Computed properties of Be2Mg4TeSe2S3 (Cm)

Be2Mg4TeSe2S3 was built from BeZn2Te3 (P3m1; itself made from ZnTe by substitution) by replacing 33.3% of the Te by Se in an ordered pattern, then replacing Zn by Mg, then replacing 75% of the Te by S in an ordered pattern.

How was it computed?
Structure relaxed by HSE06 in our DFT code. Relaxed separately: r2SCAN (our DFT code) and the machine-learned potential PET-OMAD-S.

Computing times, on virtual CPUs of a shared AMD EPYC server
Method | k-points | One run
HSE06 (our DFT code) | 6×4×6 | 1.9 min on 6 CPUs
r2SCAN (our DFT code) | 6×4×6 | 2.4 min on 1 CPU
r2SCAN+D4 (our DFT code) | 6×4×6 | 75 s on 1 CPU
MGGAC (VASP) | 6×4×6 | not given
N12-SX (VASP) | 3×2×3 | not given
PET-OMAD-S | n/a | under 1 s on 1 CPU
One run is the wall time to compute the 12-atom cell from scratch, at fixed geometry with those k-points, plus any analysis of its bands, orbitals and charges, which differs between methods.

Spin-orbit coupling is left out of the properties listed below, though the crystal holds Te. The formation energy's elemental references include the S8 molecule.

What does the calculation predict?
Property | HSE06 | r2SCAN | PET-OMAD-S
Band gap (eV) | 2.48 | 2.18 | n/a
Formation energy (eV/atom) | −1.128 | −1.182 | −0.989
Volume per atom (Å³) | 22.41 | 22.50 | 22.14
Bulk modulus (GPa) | n/a | n/a | 55

In HSE06 the gap is direct in this ordered cell. PBEsol in our DFT code disagrees on the band gap, giving 1.48 eV.

What is known of its stability?
At 0 K, PET-OMAD-S finds no imaginary vibration in a supercell of 48 atoms. Its HSE06 energy of mixing from BeMg2Te2Se and BeMg2SeS2 in the Cm structure is +58 meV/atom.

Where are the atoms?
The crystal is monoclinic (Cm). Its primitive cell in POSCAR format:
Be2Mg4TeSe2S3
1.0
-1.981 3.4311 0
-5.9417 -3.4304 0.0118
3.9465 -0.0089 9.8891
Be Mg Te S Se
2 4 1 3 2
Direct
0.2443 0.2538 0.4887
0.753 0.7446 0.5059
0.9163 0.2165 0.8326
0.416 0.7765 0.8319
0.0849 0.7617 0.1698
0.5947 0.2541 0.1894
0.3636 0.3679 0.7271
0.8603 0.8517 0.7207
0.7175 0.3878 0.4349
0.5404 0.8822 0.0807
0.2158 0.8808 0.4317
0.0433 0.3723 0.0867